Pb5Se4Te (R-3m)

The starting structure is that of PbSe (Fm-3m), with 1/5 of the Se replaced by Te in one ordered arrangement.

Method
VASP relaxed the cell in PBEsol, with PBE PAW potentials (Se, Te, Pb_d), a 450 eV cutoff, Gaussian smearing of 0.02 eV. That geometry also served for r2SCAN (VASP). A copy was also relaxed with the machine-learned potential PET-OMat-S.

Computing times, on virtual CPUs of a shared server
Method | k-points | One run
PBEsol (VASP) | 6×6×6 | 5.2 min on 1 CPU
r2SCAN (VASP) | 6×6×6 | 10 min on 1 CPU
PET-OMat-S | n/a | under 1 s on 1 CPU
One run is the wall time to compute the 10-atom cell from scratch, at fixed geometry with those k-points, plus any analysis of its bands, orbitals and charges, which differs between methods.

Spin-orbit coupling is left out of the properties listed below, though the crystal holds Pb and Te.

Structure
The crystal is trigonal (R-3m). Its primitive cell in extended XYZ format, in Å:
10
Lattice="-2.1815 3.7785 0 2.1815 3.7785 0 -2.1815 -1.2595 -17.804" pbc="T T T"
Se 0 2.519 -12.589
Se -2.182 3.779 -16.064
Se 0 2.519 -1.74
Se -2.182 3.779 -5.215
Te -2.182 1.26 -8.902
Pb -2.182 3.779 -10.866
Pb -2.182 1.26 -14.331
Pb 0 0 0
Pb 0 5.038 -3.473
Pb 0 2.519 -6.938

Properties
Property | PBEsol | PET-OMat-S | r2SCAN
Band gap (eV) | 0.28 | n/a | 0.64
Formation energy (eV/atom) | −0.504 | −0.533 | n/a
Volume per atom (Å³) | 29.35 | 31.08 | n/a
Bulk modulus (GPa) | 52 | 43 | n/a
Shear modulus (GPa) | 30 | 22 | n/a
Debye temperature from elasticity (K) | 202 | 175 | n/a
Highest TO phonon at Γ (cm⁻¹) | 145 | 147 | n/a

The PBEsol gap is so narrow that the bands may be crossed or inverted.

Stability
The polar vibrations of monochalcogenides of Ge, Sn or Pb are sensitive to the pseudopotential, the basis and, with a narrow gap or none, the k-mesh. Under one functional, two programs can differ on them by tens of cm⁻¹, and even on whether the cell is stable, so a difference between methods needn't come from the functional. At 0 K, PBEsol finds no imaginary vibration at the zone centre.